TaTi2C2Si (P-6m2)

The starting structure is that of Ti3C2Si (P6_3/mmc), with 1/3 of the Ti replaced by Ta in one ordered arrangement.

How was it computed?
The geometry is from r2SCAN (VASP, 520 eV cutoff) under symmetry constraints. Values from LDA (GPAW) and the machine-learned potential SevenNet-0 follow a separate relaxation.

Computing times, on virtual CPUs of a shared server
Method | k-points | One run
r2SCAN (VASP) | 12×12×2 | not given
r2SCAN (GPAW) | 12×12×2 | 3 min on 8 CPUs
LDA (GPAW) | 12×12×2 | 1.9 min on 6 CPUs
LAK (VASP) | 12×12×2 | not given
SevenNet-0 | n/a | under 1 s on 1 CPU
One run is the wall time to compute the 12-atom cell from scratch, at fixed geometry with those k-points, plus any analysis of its bands, orbitals and charges, which differs between methods.

The density of states is a broadened average over interpolated bands, and can be 20% or more from the value at the Fermi level itself. The formation energy's elemental references include diamond-cubic C. The k-mesh alone can make changes of about 3% in the density of states, so its trend here is hardly resolved.

What does the calculation predict?
Property | r2SCAN | LDA | SevenNet-0
Formation energy (eV/atom) | −0.863 | −0.837 | −0.833
Volume per atom (Å³) | 12.28 | 11.78 | 12.41
Bulk modulus (GPa) | n/a | n/a | 206
Density of states within 0.4 eV of E_F (states/eV per atom) | 0.35 | 0.36 | n/a

It has no band gap in r2SCAN, and the states at the Fermi level are mainly Ti d and Ta d.

What is known of its stability?
At 0 K, SevenNet-0 finds it unstable, with imaginary vibration in a supercell of 48 atoms (down to 163i cm⁻¹).

Where are the atoms?
The crystal is hexagonal (P-6m2). Its primitive cell in fractional coordinates:
a, b, c = 3.104, 3.104, 17.657 Å; α, β, γ = 90°, 90°, 120°
C 0.3333 0.6667 0.1761
C 0.6667 0.3333 0.6801
C 0.3333 0.6667 0.8239
C 0.6667 0.3333 0.3199
Si 0 0 0.5
Si 0 0 0
Ti 0.6667 0.3333 0.1138
Ti 0.6667 0.3333 0.8862
Ti 0 0 0.2491
Ti 0 0 0.7509
Ta 0.3333 0.6667 0.6112
Ta 0.3333 0.6667 0.3888